Relaxed structures: TiPdGe

In TiPdGe, every Ti atom was replaced by Zr or Hf. Each began in the structure of TiPdGe, and the atoms and the lattice relaxed within its symmetry.

TiPdGe (F-43m), relaxed in vdW-DF2 (SIESTA):
{"group": "F-43m", "cell": {"a": 6.129}, "sites": [["Ge", "4a", 0, 0, 0], ["Pd", "4d", 0.25, 0.25, 0.75], ["Ti", "4b", 0, 0, 0.5]]}

ZrPdGe (F-43m), relaxed in vdW-DF2 (SIESTA):
{"group": "F-43m", "cell": {"a": 6.339}, "sites": [["Ge", "4a", 0, 0, 0], ["Pd", "4d", 0.25, 0.25, 0.75], ["Zr", "4b", 0, 0, 0.5]]}

HfPdGe (F-43m), relaxed in LDA (GPAW):
{"group": "F-43m", "cell": {"a": 6.014}, "sites": [["Ge", "4a", 0, 0, 0], ["Hf", "4b", 0, 0, 0.5], ["Pd", "4d", 0.25, 0.25, 0.75]]}

HfPdGe (F-43m), relaxed in rSCAN (GPAW):
{"group": "F-43m", "cell": {"a": 6.096}, "sites": [["Ge", "4a", 0, 0, 0], ["Hf", "4b", 0, 0, 0.5], ["Pd", "4d", 0.25, 0.25, 0.75]]}

HfPdGe (F-43m), relaxed in vdW-DF2 (SIESTA):
{"group": "F-43m", "cell": {"a": 6.303}, "sites": [["Ge", "4a", 0, 0, 0], ["Hf", "4b", 0, 0, 0.5], ["Pd", "4d", 0.25, 0.25, 0.75]]}

HfPdGe (F-43m), held on the lattice of TiPdGe, relaxed in PBEsol (VASP):
{"group": "F-43m", "cell": {"a": 5.884}, "sites": [["Ge", "4a", 0, 0, 0], ["Hf", "4b", 0, 0, 0.5], ["Pd", "4d", 0.25, 0.25, 0.75]]}

HfPdGe (F-43m), held on the lattice of TiPdGe, relaxed in vdW-DF2 (SIESTA):
{"group": "F-43m", "cell": {"a": 6.129}, "sites": [["Ge", "4a", 0, 0, 0], ["Hf", "4b", 0, 0, 0.5], ["Pd", "4d", 0.25, 0.25, 0.75]]}
